Relaxed structures: Li3TaO4

Biaxial strain was applied to Li3TaO4 in the (001) plane. Positive strain is tensile. Indices refer to the conventional cell of the ordered crystal (C2/m). On the cubic axes of the simpler crystal in which Li and Ta aren't told apart, (001) is of the type {311}. The atoms and the rest of the lattice relaxed, so that the only stress is the imposed one.

Li3TaO4 (C2/m), -2% biaxial strain in the (001) plane, relaxed in r2SCAN:
{"group": "C2/m", "cell": {"a": 9.625, "b": 2.98, "c": 5.143, "beta": 101.47}, "sites": [["Li", "2a", 0, 0, 0], ["Li", "4i", 0.2485, 0.5, 0.2056], ["O", "4i", 0.115, 0, 0.387], ["O", "4i", 0.1196, 0.5, 0.8516], ["Ta", "2d", 0, 0.5, 0.5]]}

Li3TaO4 (C2/m), -1% biaxial strain in the (001) plane, relaxed in r2SCAN:
{"group": "C2/m", "cell": {"a": 9.723, "b": 3.01, "c": 5.127, "beta": 101.97}, "sites": [["Li", "2a", 0, 0, 0], ["Li", "4i", 0.2499, 0.5, 0.2067], ["O", "4i", 0.1135, 0, 0.3889], ["O", "4i", 0.1198, 0.5, 0.8533], ["Ta", "2d", 0, 0.5, 0.5]]}

Li3TaO4 (C2/m), +1% biaxial strain in the (001) plane, relaxed in r2SCAN:
{"group": "C2/m", "cell": {"a": 9.92, "b": 3.071, "c": 5.101, "beta": 103.09}, "sites": [["Li", "2a", 0, 0, 0], ["Li", "4i", 0.2469, 0, 0.7918], ["O", "4i", 0.1104, 0, 0.3928], ["O", "4i", 0.1202, 0.5, 0.8567], ["Ta", "2d", 0, 0.5, 0.5]]}

Li3TaO4 (C2/m), +1% biaxial strain in the (001) plane, relaxed in PBEsol:
{"group": "C2/m", "cell": {"a": 9.904, "b": 3.063, "c": 5.097, "beta": 103.01}, "sites": [["Li", "2a", 0, 0, 0], ["Li", "4i", 0.2467, 0, 0.7905], ["O", "4i", 0.1109, 0, 0.393], ["O", "4i", 0.1201, 0.5, 0.8574], ["Ta", "2d", 0, 0.5, 0.5]]}

Li3TaO4 (C2/m), +2% biaxial strain in the (001) plane, relaxed in r2SCAN:
{"group": "C2/m", "cell": {"a": 10.018, "b": 3.102, "c": 5.091, "beta": 103.69}, "sites": [["Li", "2a", 0, 0, 0], ["Li", "4i", 0.2451, 0, 0.7912], ["O", "4i", 0.1088, 0, 0.3949], ["O", "4i", 0.1204, 0.5, 0.8585], ["Ta", "2d", 0, 0.5, 0.5]]}

Li3TaO4 (C2/m), +2% biaxial strain in the (001) plane, relaxed in PBEsol:
{"group": "C2/m", "cell": {"a": 10.002, "b": 3.094, "c": 5.087, "beta": 103.6}, "sites": [["Li", "2a", 0, 0, 0], ["Li", "4i", 0.2449, 0, 0.7901], ["O", "4i", 0.1093, 0, 0.395], ["O", "4i", 0.1204, 0.5, 0.8592], ["Ta", "2d", 0, 0.5, 0.5]]}

Li3TaO4 (C2/m), +2% biaxial strain in the (001) plane, other dimensions held, relaxed in r2SCAN:
{"group": "C2/m", "cell": {"a": 10.018, "b": 3.102, "c": 5.118, "beta": 102.75}, "sites": [["Li", "2a", 0, 0, 0], ["Li", "4i", 0.2455, 0, 0.7925], ["O", "4i", 0.1083, 0, 0.3917], ["O", "4i", 0.1201, 0.5, 0.854], ["Ta", "2d", 0, 0.5, 0.5]]}

Li3TaO4 (C2/m), +2% biaxial strain in the (001) plane, other dimensions held, relaxed in PBEsol:
{"group": "C2/m", "cell": {"a": 10.002, "b": 3.094, "c": 5.114, "beta": 102.68}, "sites": [["Li", "2a", 0, 0, 0], ["Li", "4i", 0.2453, 0, 0.7912], ["O", "4i", 0.1089, 0, 0.3921], ["O", "4i", 0.12, 0.5, 0.8547], ["Ta", "2d", 0, 0.5, 0.5]]}
